Relaxed structures from a DFT study of interstitial N in AlP (F-43m)

They can include metastable forms and reference structures, such as a clean host or a free molecule. Learned potentials proposed many of the starting structures, and made any amorphous part.

A periodic cell (Al27NP27, charge -1), relaxed in HSE06:
55
Lattice="-8.2175 0 8.2175 0 8.2175 8.2175 -8.2175 8.2175 0" pbc="T T T"
Al -2.628 0.092 2.7
Al -5.492 2.728 2.77
Al -2.743 5.462 2.762
Al -5.487 8.204 2.761
Al -8.201 10.951 2.76
P -4.115 4.095 4.138
P -6.847 6.827 4.136
P -9.541 9.621 4.15
Al -8.208 2.706 5.514
Al -10.783 5.409 5.479
Al -5.488 5.45 5.521
Al -8.208 8.202 5.515
Al -2.751 8.196 5.514
Al -10.994 10.904 5.51
Al -5.488 10.949 5.494
Al -8.267 13.644 5.534
P -12.387 9.45 6.769
P -6.837 4.066 6.892
P -9.543 6.825 6.913
P -4.109 6.816 6.891
P -6.839 9.58 6.888
P -9.666 12.295 6.903
Al -10.985 8.185 8.213
Al -13.661 10.869 8.213
Al -8.254 10.928 8.239
Al -5.495 13.688 8.212
Al -8.174 5.457 8.271
Al -5.469 8.198 8.254
Al -11.038 13.631 8.327
Al -8.277 16.41 8.29
P -9.588 4.098 9.607
P -12.344 6.824 9.606
P -6.83 6.845 9.614
P -15.079 9.563 9.603
P -9.633 9.562 9.599
P -4.108 9.614 9.597
P -6.845 12.294 9.585
P -9.592 15.017 9.62
P -12.473 12.3 9.651
Al -11.01 10.963 10.941
Al -8.233 8.202 10.96
Al -8.199 13.656 10.976
Al -13.772 13.827 11.198
P -11.852 14.832 12.057
P -6.902 9.607 12.326
P -9.519 12.224 12.316
P -9.598 6.832 12.357
P -12.33 9.571 12.352
P -15.116 12.286 12.377
N -13.46 15 12.626
Al -5.715 8.113 13.703
P -12.317 12.368 15.027
P -9.608 9.581 15.103
P -15.2 15.027 15.176
Al -10.982 10.988 16.427

A periodic cell (Al27NP27, charge -3), relaxed in HSE06:
55
Lattice="-8.2175 0 8.2175 0 8.2175 8.2175 -8.2175 8.2175 0" pbc="T T T"
Al -2.744 2.739 0.04
Al -5.487 5.481 0.047
Al -2.736 0.044 2.739
Al -0.04 2.737 2.746
Al -8.172 5.481 2.733
Al -5.481 8.177 2.74
P -4.108 4.106 4.112
P -6.859 6.861 4.124
P -9.57 9.571 4.129
Al -5.481 0.044 5.484
Al -8.18 2.739 5.475
Al -5.484 5.48 5.488
Al -0.045 5.479 5.489
Al -2.739 8.179 5.48
Al -10.948 10.945 5.489
Al -8.218 8.204 5.587
P -9.675 6.756 6.761
P -6.776 9.653 6.779
P -6.862 4.122 6.864
P -4.121 6.862 6.862
P -12.308 9.571 6.868
P -9.57 12.308 6.868
Al -8.219 0.009 8.218
Al -5.474 2.737 8.18
Al -2.731 5.479 8.176
Al -8.216 5.583 8.222
Al -10.85 8.203 8.219
Al -5.584 8.203 8.224
Al -8.216 10.844 8.221
P -12.317 12.33 9.414
P -9.574 4.122 9.575
P -12.314 6.862 9.577
P -15.062 9.596 9.593
P -4.126 9.572 9.572
P -6.864 12.309 9.572
P -9.586 15.071 9.588
P -6.754 6.752 9.684
P -9.658 9.653 9.662
Al -8.214 8.203 10.854
Al -10.95 5.48 10.952
Al -5.485 10.946 10.952
Al -11.229 11.23 11.229
Al -13.414 13.417 11.241
P -9.576 6.861 12.316
P -12.329 9.418 12.326
P -6.865 9.572 12.311
P -15.239 12.33 12.339
N -12.325 12.315 12.33
P -9.415 12.333 12.317
P -12.326 15.244 12.329
Al -13.425 11.23 13.427
Al -11.238 13.42 13.418
P -9.594 9.598 15.06
P -15.068 15.071 15.068
P -12.338 12.333 15.241

A periodic cell (Al27NP27, charge +3), relaxed in HSE06:
55
Lattice="-8.2175 0 8.2175 0 8.2175 8.2175 -8.2175 8.2175 0" pbc="T T T"
Al -8.046 8.118 0.172
Al -5.672 7.701 2.548
Al -2.799 5.43 2.734
Al -0.263 3.043 2.941
P -4.129 4.048 4.085
P -6.996 6.661 4.117
P -9.595 9.564 4.079
Al -5.479 5.43 5.416
Al -5.638 10.936 5.399
Al -2.751 2.724 5.467
Al -0.072 5.556 5.51
Al -8.255 8.164 5.452
Al -2.393 7.958 5.822
P -6.934 4.147 6.793
P -9.654 6.818 6.783
P -4.172 6.873 6.794
P -6.9 9.543 6.794
P -12.358 9.567 6.842
P -9.613 12.33 6.82
Al -5.28 3.048 7.957
Al -2.702 5.558 8.146
Al -5.494 13.502 8.108
Al -8.252 5.541 8.183
Al -10.986 8.166 8.18
Al -5.503 8.258 8.199
Al -8.258 10.922 8.173
Al -2.773 10.89 8.203
P -12.321 6.663 9.439
P -9.639 4.141 9.5
P -6.895 6.901 9.537
P -9.638 9.545 9.531
P -6.886 12.255 9.547
P -12.314 12.481 9.548
P -4.124 9.565 9.579
P -9.567 15.032 9.621
N -15.006 8.779 9.654
P -14.49 10.229 10.15
Al -11.031 10.94 10.791
Al -5.507 5.616 10.923
Al -2.76 8.197 10.926
Al -8.234 8.258 10.927
Al -5.509 10.919 10.924
Al -8.325 13.503 10.94
P -12.971 9.734 11.672
P -9.64 6.874 12.259
P -6.856 9.565 12.308
P -9.712 12.164 12.316
P -15.1 12.478 12.333
P -12.323 15.081 12.331
Al -11.002 13.63 13.649
Al -5.509 8.2 13.674
Al -8.228 10.891 13.661
P -12.336 12.165 14.937
P -15.031 15.03 15.082
P -9.416 9.561 15.234

A periodic cell (Al27NP27, charge -2, net moment 1 μB), relaxed in HSE06:
55
Lattice="-8.2175 0 8.2175 0 8.2175 8.2175 -8.2175 8.2175 0" pbc="T T T"
Al -2.72 2.74 0.06
Al -5.504 5.479 0.065
Al -2.717 0.073 2.74
Al -2.724 5.47 2.746
Al -5.502 8.146 2.735
P -4.108 4.105 4.111
P -6.889 6.833 4.118
P -9.542 9.603 4.122
Al -5.5 0.072 5.483
Al -5.492 5.47 5.476
Al -2.716 8.147 5.485
Al -10.943 10.953 5.48
Al -8.223 8.206 5.566
P -6.89 4.12 6.837
P -9.673 6.776 6.778
P -6.78 9.639 6.796
P -9.549 12.315 6.84
P -4.123 6.845 6.851
P -12.314 9.591 6.856
Al -8.219 0.005 8.219
Al -5.498 2.738 8.161
Al -2.714 5.478 8.157
Al -8.216 5.57 8.221
Al -10.891 8.207 8.214
Al -5.543 8.206 8.228
Al -8.217 10.871 8.221
P -12.315 12.323 9.398
P -9.546 4.121 9.602
P -12.311 6.845 9.588
P -15.05 9.584 9.587
P -9.654 9.639 9.645
P -4.12 9.592 9.583
P -6.886 12.316 9.601
P -9.602 15.08 9.579
P -6.757 6.772 9.667
Al -8.209 8.205 10.874
Al -16.407 10.962 10.968
Al -5.491 10.954 10.961
Al -8.241 13.693 10.953
Al -11.247 11.112 11.138
Al -13.376 13.501 11.165
P -9.546 6.833 12.321
P -12.328 9.383 12.327
P -6.893 9.604 12.318
P -15.094 12.328 12.343
N -12.324 12.35 12.329
P -9.56 12.332 12.312
P -12.326 15.286 12.329
Al -13.408 11.111 13.52
Al -11.276 13.504 13.494
Al -8.247 10.964 13.688
Al -16.412 13.691 13.704
P -9.605 9.586 15.068
P -15.052 15.08 15.077
P -12.339 12.325 15.257

A periodic cell (Al27NP27, charge +1, net moment 2 μB), relaxed in HSE06:
55
Lattice="-8.2175 0 8.2175 0 8.2175 8.2175 -8.2175 8.2175 0" pbc="T T T"
Al -0.2 0.087 0.114
Al -0.184 2.637 2.663
Al -5.478 2.743 2.743
Al -2.688 5.45 2.768
Al -5.211 8.038 2.915
P -4.096 4.108 4.11
P -6.844 6.857 4.101
P -9.642 9.534 4.122
Al -5.513 0.009 5.524
Al -5.459 5.486 5.466
Al -8.213 8.226 5.483
Al -2.703 8.191 5.5
Al -10.907 10.977 5.461
Al -5.528 10.965 5.459
P -6.845 4.124 6.835
P -9.57 6.832 6.83
P -4.107 6.854 6.85
P -12.236 9.571 6.802
P -6.847 9.584 6.847
P -9.554 12.342 6.846
Al -5.201 2.948 8.017
Al -8.209 5.487 8.224
Al -2.706 5.497 8.198
Al -10.886 8.216 8.218
Al -5.482 8.217 8.221
Al -8.197 10.963 8.216
Al -2.818 10.988 8.192
Al -5.515 13.725 8.221
P -14.371 9.44 9.38
P -9.623 4.118 9.536
P -12.237 6.794 9.563
P -6.848 6.849 9.588
N -15.986 9.558 9.639
P -9.548 9.592 9.592
P -4.125 9.592 9.588
P -6.842 12.335 9.592
P -12.253 12.381 9.627
P -9.646 15.045 9.649
Al -5.521 5.454 10.96
Al -8.196 8.216 10.969
Al -2.827 8.186 10.99
Al -10.895 10.959 10.963
Al -8.212 13.685 10.954
P -15.136 12.234 12.229
P -9.552 6.843 12.341
P -6.837 9.594 12.336
P -12.263 9.629 12.38
P -9.578 12.352 12.351
P -12.405 15.043 12.361
Al -8.208 10.954 13.685
Al -16.389 13.694 13.703
Al -10.984 13.703 13.7
P -12.395 12.358 15.039
P -9.631 9.647 15.051
P -15.131 15.17 15.174

A periodic cell (Al27NP27, charge +3), relaxed in DD-RSH-CAM:
55
Lattice="-8.2175 0 8.2175 0 8.2175 8.2175 -8.2175 8.2175 0" pbc="T T T"
Al -8.03 8.122 0.188
Al -5.67 7.703 2.549
Al -2.798 5.435 2.733
Al -0.283 3.053 2.942
P -4.131 4.055 4.085
P -6.995 6.664 4.114
P -9.593 9.565 4.082
Al -5.481 5.436 5.418
Al -5.633 10.935 5.396
Al -2.754 2.721 5.463
Al -0.071 5.554 5.513
Al -8.254 8.164 5.452
Al -2.383 7.951 5.832
P -6.94 4.151 6.786
P -9.66 6.818 6.778
P -4.17 6.875 6.799
P -6.898 9.549 6.789
P -12.357 9.567 6.841
P -9.615 12.323 6.818
Al -5.277 3.057 7.936
Al -2.7 5.555 8.146
Al -5.497 13.508 8.109
Al -8.253 5.545 8.179
Al -10.986 8.166 8.181
Al -5.508 8.257 8.197
Al -8.257 10.919 8.175
Al -2.77 10.888 8.2
P -12.322 6.665 9.44
P -9.643 4.15 9.493
P -6.895 6.897 9.539
P -9.643 9.549 9.533
P -12.314 12.471 9.545
P -4.122 9.563 9.572
P -6.881 12.25 9.552
P -9.57 15.039 9.623
N -14.993 8.787 9.664
P -14.488 10.223 10.155
Al -11.036 10.936 10.797
Al -5.512 5.6 10.92
Al -2.762 8.2 10.931
Al -8.235 8.259 10.925
Al -5.505 10.912 10.928
Al -8.323 13.507 10.936
P -12.973 9.73 11.671
P -9.636 6.875 12.26
P -6.861 9.564 12.312
P -9.708 12.167 12.31
P -15.105 12.468 12.334
P -12.327 15.071 12.323
Al -11.006 13.623 13.646
Al -5.503 8.199 13.67
Al -8.235 10.889 13.663
P -12.341 12.166 14.944
P -15.029 15.038 15.08
P -9.406 9.555 15.246

A periodic cell (Al27NP27, charge +2, net moment 1 μB), relaxed in DD-RSH-CAM:
55
Lattice="-8.2175 0 8.2175 0 8.2175 8.2175 -8.2175 8.2175 0" pbc="T T T"
Al -8.059 8.079 0.158
Al -5.673 7.714 2.544
Al -2.782 5.411 2.728
Al -0.129 2.983 2.893
P -4.124 4.047 4.09
P -6.98 6.662 4.126
P -9.578 9.586 4.073
Al -5.486 5.411 5.433
Al -8.257 8.172 5.443
Al -5.646 10.95 5.367
Al -0.063 5.56 5.509
Al -10.963 10.926 5.468
Al -2.411 7.962 5.806
P -6.908 4.124 6.817
P -9.643 6.818 6.79
P -4.177 6.878 6.792
P -6.898 9.559 6.788
P -9.619 12.342 6.815
P -12.359 9.586 6.852
Al -5.322 2.983 8.084
Al -5.486 13.515 8.109
Al -8.246 5.521 8.187
Al -2.708 5.559 8.155
Al -10.991 8.172 8.176
Al -5.507 8.266 8.195
Al -8.267 10.927 8.166
Al -2.759 10.9 8.208
P -9.614 4.122 9.525
P -12.308 6.663 9.453
P -6.894 6.905 9.538
P -9.646 9.558 9.535
P -6.889 12.262 9.544
P -12.3 12.521 9.545
N -15.035 8.685 9.62
P -4.119 9.569 9.579
P -9.578 15.028 9.619
P -14.58 10.195 10.069
Al -11.067 10.95 10.786
Al -5.502 5.615 10.933
Al -2.741 8.212 10.935
Al -8.238 8.265 10.925
Al -5.508 10.926 10.925
Al -8.324 13.514 10.949
P -13.023 9.786 11.625
P -9.643 6.879 12.256
P -6.855 9.569 12.312
P -9.713 12.163 12.316
P -12.316 15.097 12.334
P -15.106 12.522 12.354
Al -5.499 8.212 13.691
Al -8.225 10.899 13.674
Al -10.998 13.634 13.652
P -12.335 12.165 14.938
P -15.032 15.029 15.073
P -9.422 9.549 15.229

A periodic cell (Al27NP27, charge +1), relaxed in DD-RSH-CAM:
55
Lattice="-8.2175 0 8.2175 0 8.2175 8.2175 -8.2175 8.2175 0" pbc="T T T"
Al -2.703 2.712 0.022
Al -5.419 5.46 0.041
Al -2.734 5.447 2.743
Al -8.218 5.586 2.732
Al -2.738 0.058 2.768
Al -8.191 10.95 2.761
Al -5.565 2.974 2.899
P -6.819 6.89 4.135
P -9.561 9.603 4.141
P -4.059 4.183 4.204
Al -8.068 2.981 5.364
Al -10.905 5.462 5.535
Al -5.42 5.585 5.54
Al -8.188 8.237 5.511
Al -5.444 10.948 5.515
Al -10.916 10.965 5.508
Al -8.194 13.631 5.515
Al -13.48 7.988 5.674
P -6.766 4.185 6.892
P -9.554 6.865 6.882
P -4.056 6.949 6.911
P -12.291 9.603 6.882
P -6.823 9.602 6.887
P -9.579 12.327 6.911
Al -8.183 0.058 8.207
Al -8.208 5.462 8.234
Al -13.674 10.967 8.248
Al -10.929 13.744 8.247
Al -10.923 8.221 8.252
Al -5.453 8.276 8.287
Al -8.179 10.963 8.251
P -9.565 4.092 9.604
P -6.788 6.796 9.589
P -12.296 6.861 9.615
P -15.032 9.602 9.607
P -9.554 9.597 9.625
P -12.274 12.329 9.59
P -6.868 12.406 9.595
P -9.585 15.168 9.58
P -4.187 9.679 9.728
Al -8.373 7.98 10.848
Al -13.663 8.236 10.981
Al -10.934 10.964 10.988
Al -13.661 13.638 10.981
N -6.827 10.521 12.338
P -9.586 12.411 12.289
P -12.247 15 12.317
P -9.619 6.764 12.396
P -6.824 8.916 12.378
P -12.292 9.602 12.351
P -15.034 12.304 12.355
Al -10.9 8.267 13.721
P -9.44 9.671 14.966
P -12.285 12.311 15.1
P -15.069 15.007 15.129

A periodic cell (Al27NP27, net moment 1 μB), relaxed in DD-RSH-CAM:
55
Lattice="-8.2175 0 8.2175 0 8.2175 8.2175 -8.2175 8.2175 0" pbc="T T T"
Al -8.21 8.206 0.027
Al -2.565 0.098 2.615
Al -8.168 5.437 2.761
Al -2.76 5.455 2.764
Al -5.484 8.205 2.763
Al -8.227 10.939 2.755
P -4.127 4.085 4.134
P -6.833 6.827 4.139
P -9.556 9.599 4.154
Al -8.178 2.684 5.528
Al -5.481 5.448 5.52
Al -8.199 8.193 5.508
Al -2.753 8.202 5.514
Al -11.023 10.888 5.505
Al -5.501 10.939 5.498
Al -8.324 13.636 5.546
Al -10.732 5.327 5.578
P -12.433 9.469 6.784
P -6.832 4.077 6.9
P -9.542 6.842 6.923
P -4.117 6.829 6.886
P -6.859 9.582 6.889
P -9.698 12.272 6.909
Al -11.02 8.189 8.206
Al -5.491 8.194 8.242
Al -8.263 10.934 8.244
Al -2.759 10.955 8.218
Al -5.49 13.682 8.22
Al -8.203 5.441 8.268
Al -13.66 10.94 8.269
Al -11.011 13.677 8.306
P -9.609 4.088 9.609
P -12.352 6.822 9.609
P -6.904 6.873 9.597
P -15.062 9.582 9.611
P -9.678 9.586 9.581
P -4.121 9.586 9.595
P -6.837 12.286 9.582
P -9.519 15.021 9.58
P -12.416 12.417 9.747
Al -8.298 8.228 10.953
Al -5.491 10.932 10.986
Al -10.997 10.969 10.99
Al -5.703 5.594 11.16
P -11.721 14.902 12.189
P -6.902 9.578 12.31
P -9.487 12.226 12.335
P -9.619 6.832 12.353
P -12.34 9.575 12.361
P -15.167 12.275 12.401
N -13.342 14.993 12.478
Al -5.697 8.068 13.629
P -12.328 12.333 15.049
P -9.594 9.572 15.099
P -15.163 15.002 15.12

A periodic cell (Al27NP27, charge -1), relaxed in DD-RSH-CAM:
55
Lattice="-8.2175 0 8.2175 0 8.2175 8.2175 -8.2175 8.2175 0" pbc="T T T"
Al -2.629 0.091 2.702
Al -5.492 2.727 2.77
Al -2.744 5.462 2.762
Al -5.488 8.204 2.761
Al -8.199 10.952 2.761
P -4.115 4.095 4.138
P -6.847 6.827 4.136
P -9.54 9.622 4.149
Al -8.207 2.706 5.513
Al -10.783 5.41 5.479
Al -5.488 5.45 5.522
Al -8.208 8.201 5.515
Al -2.752 8.196 5.514
Al -10.994 10.903 5.51
Al -5.487 10.948 5.495
Al -8.268 13.643 5.534
P -12.388 9.449 6.767
P -6.837 4.066 6.893
P -9.543 6.825 6.914
P -4.109 6.816 6.891
P -6.839 9.58 6.888
P -9.667 12.296 6.903
Al -10.985 8.185 8.213
Al -13.659 10.868 8.213
Al -8.255 10.928 8.239
Al -5.495 13.687 8.212
Al -8.174 5.457 8.272
Al -5.468 8.197 8.254
Al -11.039 13.63 8.328
Al -8.276 16.407 8.289
P -9.588 4.098 9.607
P -12.344 6.825 9.606
P -6.83 6.846 9.614
P -15.079 9.563 9.602
P -9.634 9.562 9.6
P -4.108 9.614 9.597
P -6.845 12.294 9.585
P -9.593 15.017 9.62
P -12.476 12.302 9.653
Al -11.011 10.964 10.941
Al -8.233 8.202 10.959
Al -8.199 13.656 10.976
Al -13.774 13.829 11.2
P -11.856 14.834 12.059
P -6.9 9.605 12.326
P -9.52 12.224 12.317
P -9.598 6.833 12.357
P -12.33 9.572 12.351
P -15.115 12.287 12.378
N -13.461 14.998 12.625
Al -5.712 8.11 13.698
P -12.317 12.368 15.026
P -9.607 9.581 15.103
P -15.197 15.026 15.173
Al -10.982 10.988 16.427

A periodic cell (Al27NP27, charge -3), relaxed in DD-RSH-CAM:
55
Lattice="-8.2175 0 8.2175 0 8.2175 8.2175 -8.2175 8.2175 0" pbc="T T T"
Al -2.744 2.739 0.041
Al -5.486 5.48 0.047
Al -2.736 0.044 2.74
Al -0.04 2.737 2.746
Al -8.172 5.48 2.733
Al -5.48 8.177 2.74
P -4.108 4.106 4.112
P -6.86 6.862 4.125
P -9.569 9.571 4.13
Al -5.48 0.044 5.484
Al -8.179 2.739 5.475
Al -5.484 5.479 5.488
Al -0.045 5.479 5.489
Al -2.74 8.178 5.48
Al -10.948 10.945 5.49
Al -8.218 8.203 5.589
P -9.678 6.754 6.758
P -6.774 9.656 6.777
P -6.863 4.123 6.864
P -4.122 6.862 6.862
P -12.307 9.571 6.869
P -9.57 12.308 6.868
Al -8.219 0.009 8.218
Al -5.474 2.737 8.18
Al -2.731 5.479 8.175
Al -8.216 5.584 8.222
Al -10.848 8.203 8.219
Al -5.586 8.202 8.224
Al -8.216 10.842 8.221
P -12.317 12.33 9.415
P -9.573 4.123 9.574
P -12.314 6.863 9.577
P -15.062 9.597 9.594
P -4.127 9.572 9.572
P -6.865 12.309 9.572
P -9.587 15.071 9.588
P -6.751 6.749 9.687
P -9.66 9.656 9.664
Al -8.214 8.202 10.852
Al -10.951 5.479 10.953
Al -5.485 10.946 10.952
Al -11.232 11.233 11.232
Al -13.411 13.415 11.243
P -9.576 6.862 12.315
P -12.329 9.419 12.326
P -6.865 9.572 12.31
P -15.238 12.331 12.338
N -12.325 12.314 12.33
P -9.416 12.334 12.317
P -12.326 15.244 12.329
Al -13.422 11.233 13.424
Al -11.24 13.418 13.416
P -9.594 9.599 15.06
P -15.067 15.071 15.068
P -12.337 12.333 15.241

A periodic cell (Al27NP27, charge -2, net moment 1 μB), relaxed in DD-RSH-CAM:
55
Lattice="-8.2175 0 8.2175 0 8.2175 8.2175 -8.2175 8.2175 0" pbc="T T T"
Al -2.72 2.74 0.059
Al -5.504 5.479 0.063
Al -2.717 0.074 2.74
Al -2.725 5.47 2.746
Al -5.503 8.145 2.734
P -4.108 4.105 4.111
P -6.889 6.834 4.119
P -9.541 9.602 4.123
Al -5.5 0.074 5.484
Al -5.492 5.47 5.476
Al -2.716 8.146 5.486
Al -10.943 10.952 5.48
Al -8.223 8.205 5.567
P -6.889 4.122 6.838
P -9.676 6.774 6.775
P -6.779 9.64 6.794
P -9.549 12.314 6.841
P -4.124 6.845 6.852
P -12.314 9.591 6.858
Al -8.219 0.005 8.219
Al -5.498 2.738 8.162
Al -2.713 5.477 8.159
Al -8.216 5.572 8.221
Al -10.889 8.207 8.214
Al -5.545 8.205 8.228
Al -8.216 10.868 8.221
P -12.315 12.323 9.403
P -9.547 4.122 9.6
P -12.311 6.845 9.587
P -15.051 9.585 9.588
P -9.655 9.64 9.646
P -4.121 9.592 9.582
P -6.885 12.315 9.599
P -9.602 15.081 9.58
P -6.754 6.769 9.669
Al -8.209 8.204 10.873
Al -16.409 10.963 10.968
Al -5.491 10.953 10.961
Al -8.239 13.692 10.953
Al -11.247 11.113 11.143
Al -13.373 13.498 11.172
P -9.546 6.834 12.32
P -12.328 9.383 12.327
P -6.894 9.604 12.317
P -15.096 12.329 12.344
P -9.559 12.332 12.312
N -12.324 12.355 12.329
P -12.326 15.288 12.329
Al -13.408 11.112 13.515
Al -11.278 13.5 13.488
Al -8.245 10.965 13.688
Al -16.414 13.69 13.705
P -9.604 9.587 15.067
P -15.053 15.08 15.076
P -12.34 12.325 15.253

A periodic cell (Al27NP27, charge +1, net moment 2 μB), relaxed in DD-RSH-CAM:
55
Lattice="-8.2175 0 8.2175 0 8.2175 8.2175 -8.2175 8.2175 0" pbc="T T T"
Al -5.513 5.509 0.006
Al -0.2 0.088 0.115
Al -0.183 2.637 2.663
Al -5.478 2.743 2.744
Al -2.686 5.448 2.767
Al -5.216 8.043 2.91
P -4.095 4.108 4.11
P -6.844 6.858 4.101
P -9.64 9.532 4.12
Al -5.458 5.487 5.465
Al -13.73 8.227 5.525
Al -8.211 8.224 5.484
Al -2.701 8.192 5.501
Al -10.906 10.975 5.46
Al -5.526 10.963 5.458
P -6.845 4.127 6.833
P -9.57 6.833 6.831
P -4.106 6.854 6.85
P -12.236 9.573 6.804
P -6.847 9.585 6.847
P -9.554 12.342 6.845
Al -5.208 2.945 8.02
Al -8.207 5.488 8.223
Al -2.705 5.497 8.199
Al -10.887 8.216 8.22
Al -5.482 8.217 8.22
Al -8.197 10.963 8.216
Al -2.819 10.988 8.191
P -14.377 9.44 9.38
P -9.621 4.115 9.533
P -12.236 6.794 9.566
P -6.847 6.85 9.588
N -15.99 9.559 9.638
P -9.548 9.592 9.592
P -4.126 9.592 9.588
P -6.842 12.335 9.592
P -12.252 12.38 9.625
P -9.645 15.047 9.65
Al -5.521 5.453 10.959
Al -8.197 8.216 10.97
Al -2.829 8.186 10.99
Al -10.896 10.957 10.963
Al -8.211 13.685 10.955
P -15.135 12.234 12.229
P -9.552 6.842 12.341
P -6.837 9.594 12.336
P -12.262 9.626 12.381
P -9.578 12.351 12.351
P -12.406 15.043 12.362
Al -8.206 10.955 13.684
Al -16.389 13.694 13.703
Al -10.984 13.703 13.7
P -12.396 12.358 15.039
P -9.629 9.65 15.053
P -15.13 15.17 15.174

A periodic cell (Al27NP27, charge +2, atomic moments summing to 0.5 μB), relaxed in r2SCAN:
55
Lattice="-8.2175 0 8.2175 0 8.2175 8.2175 -8.2175 8.2175 0" pbc="T T T"
Al -5.403 5.386 0.029
Al -3.042 2.97 0.303
Al -8.213 5.657 2.629
Al -2.714 0.054 2.743
Al -2.767 5.383 2.669
Al -5.628 2.882 2.892
P -4.11 4.153 4.14
P -6.801 6.915 4.064
P -9.571 9.612 4.11
Al -8.025 3.258 5.289
Al -8.185 8.239 5.449
Al -2.741 2.74 5.461
Al -10.917 5.542 5.468
Al -5.366 5.658 5.477
Al -8.194 13.565 5.457
Al -13.568 7.979 5.635
P -9.573 6.907 6.835
P -12.337 9.585 6.821
P -6.848 9.612 6.834
P -6.712 4.308 6.88
P -3.98 7.025 6.851
P -9.591 12.296 6.852
Al -16.268 8.218 8.115
Al -5.433 2.787 8.185
Al -8.209 5.541 8.181
Al -2.692 5.534 8.171
Al -10.948 8.24 8.212
Al -5.48 8.274 8.196
Al -8.201 10.957 8.22
P -9.511 4.058 9.534
P -15.002 9.616 9.522
P -12.271 12.375 9.535
P -9.589 15.239 9.46
P -12.293 6.83 9.557
P -6.794 6.842 9.565
P -9.555 9.583 9.6
P -6.877 12.371 9.585
P -4.258 9.62 9.741
Al -8.372 7.973 10.833
Al -13.643 8.244 10.907
Al -16.389 10.898 10.939
Al -10.919 11.003 10.913
Al -13.669 13.66 10.929
P -9.615 12.523 12.191
P -9.621 6.645 12.281
P -12.26 9.617 12.264
P -15.02 12.279 12.284
P -12.307 15.061 12.274
N -6.879 10.504 12.358
P -7.331 8.988 12.807
Al -10.851 8.22 13.528
Al -13.675 10.899 13.654
P -8.897 9.396 14.378
P -12.272 12.281 14.99
P -15.017 14.865 15.1

A periodic cell (Al27NP27, atomic moments summing to 0.5 μB), relaxed in r2SCAN:
55
Lattice="-8.2175 0 8.2175 0 8.2175 8.2175 -8.2175 8.2175 0" pbc="T T T"
Al -2.772 5.455 2.699
Al -5.619 2.977 2.827
P -4.108 4.189 4.126
P -6.875 6.881 4.071
P -9.62 9.605 4.088
Al -8.107 2.989 5.303
Al -2.77 2.749 5.449
Al -5.469 5.568 5.479
Al -8.246 8.226 5.453
Al -5.492 10.948 5.455
Al -8.24 13.659 5.467
P -6.827 4.192 6.841
P -9.619 6.857 6.821
P -4.108 6.948 6.847
P -12.361 9.59 6.813
P -6.882 9.6 6.826
P -9.629 12.322 6.842
Al -5.503 2.753 8.182
Al -8.252 5.464 8.18
Al -2.764 5.514 8.185
Al -10.977 8.227 8.191
Al -5.511 8.265 8.234
Al -2.76 10.925 8.188
Al -8.239 10.96 8.2
Al -5.484 13.678 8.201
P -9.619 4.096 9.55
P -6.861 6.792 9.522
P -15.085 9.607 9.547
P -12.336 12.336 9.541
P -6.921 12.407 9.522
P -9.649 15.171 9.52
P -12.343 6.856 9.553
P -9.604 9.582 9.573
P -4.239 9.683 9.659
Al -8.363 8.011 10.831
Al -8.241 2.737 10.927
Al -5.498 5.447 10.931
Al -13.712 8.23 10.918
Al -2.805 8.271 10.934
Al -10.974 10.965 10.927
Al -8.277 13.788 10.88
P -9.646 12.414 12.238
P -9.661 6.771 12.32
P -12.339 9.599 12.289
N -6.865 10.642 12.272
P -15.089 12.313 12.305
P -12.314 15.019 12.284
P -6.963 9.003 12.394
Al -10.93 8.263 13.665
Al -10.973 13.685 13.678
Al -13.608 16.244 13.789
P -9.506 9.694 14.927
P -12.341 12.317 15.044
P -15.1 15.003 15.088
Al -8.237 8.27 16.357
